Relaxed structures: FeAl

Films of FeAl with (110) faces were cut to different thicknesses. Each has the bulk's composition, and bare surfaces. The in-plane lattice was held at the bulk's, and all atoms relaxed.

The (110) surface of FeAl (Pm-3m), 4.1 Å film, spin-polarized, relaxed in PBE (GPAW):
4
Lattice="2.8825 0 0 0 4.0764 0 0 0 15.0321" pbc="T T F"
Al 0 2.038 6.119
Fe 1.441 0 6.733
Fe 1.441 2.038 8.299
Al 0 0 8.913
